Magnetic moments of Nb3Mn2CoSi3 (Amm2)

The starting structure is that of TaMnSi (Ima2), with the Mn on one of its sites replaced by Co, and Ta replaced by Nb.

Method
VASP relaxed the atoms and the lattice in PBE, with PBE PAW potentials (Si, Mn_pv, Co, Nb_pv), a 520 eV cutoff, Gaussian smearing of 0.1 eV and 6×6×6 k-points along the computed cell's own vectors. The spins are collinear and spin–orbit coupling is left out, so no moment has an orbital part. An atom's moment is the part within a sphere round it, so the atoms' moments needn't add up to the cell's. In a test, such moments on V to Ni lay typically 0.2 to 0.4 μB from measured ordered moments. In a test, a search of spin orders like the one below ended with antiparallel spins for three in four known antiferromagnets, and with parallel ones for seven in eight ferromagnets.

Computing times, on virtual CPUs of a shared Intel Xeon server
Method | k-points | Work | Runs | Total CPU time
PBE (VASP) | 6×6×6 | 1 cell of 18 atoms, relaxed | 4 | 5.5 h
A total includes any relaxation, mostly from another method's geometry, and further runs for band edges, spin states, other properties or references, whose cells and meshes can differ.

The PBE formation energy is against the pure elements, each relaxed by the same method, and has no fitted corrections. In a test on known compounds, such values lay typically 0.05 eV per atom from measured enthalpies, and over 0.18 in one case of ten. It doesn't show whether the crystal is stable against other compounds.

Results
Net spin moment of the 18-atom cell: PBE gives 4.45 μB
Formation energy: PBE gives −0.591 eV/atom
Volume: PBE gives 13.86 Å³ per atom

In PBE the state given has antiparallel spins that don't cancel, and no gap or one of under 0.1 eV. Its spins started with sizes of 4 μB on Mn and 2.5 μB on Co. The crystal was first relaxed from a start with parallel spins, and two other patterns of signs were then tried at that geometry. The first state is the one given. The nearest other had antiparallel spins that cancel, and lay 28 meV per atom of Mn above it. An order that wasn't tried may lie lower. The relaxation kept the symmetry of the atoms and their starting spins. Any distortions of under 0.02 Å were then averaged out. The crystal started in the space group Ima2 and ended in Amm2.

Structure
The crystal is orthorhombic, Amm2 (No. 38), with a = 3.600 Å, b = 11.006 Å, c = 6.298 Å. These and the sites are of the conventional cell, and the computed one has 18 atoms.

Element | Site | Position | Spin moment in PBE (μB)
Si | 4d | 0, 0.3359, 0.4972 | −0.01
Si | 2b | 1/2, 0, 0.5173 | −0.02
Mn | 4d | 0, 0.1208, 0.3812 | 1.42
Co | 2a | 0, 0, 0.7470 | −0.28
Nb | 4e | 1/2, 0.2895, 0.2065 | −0.13
Nb | 2b | 1/2, 0, 0.0948 | −0.08